Relaxed structures: CuSe

The crystal structure of CuSe was changed from P63/mmc to rocksalt, wurtzite or zinc blende. The composition was held, and the atoms and the lattice relaxed within each structure's symmetry.

CuSe (P63mc), relaxed in PBEsol (VASP):
{"group": "P6_3mc", "cell": {"a": 3.718, "c": 6.566}, "sites": [["Cu", "2b", "1/3", "2/3", 0.0103], ["Se", "2b", "1/3", "2/3", 0.3657]]}
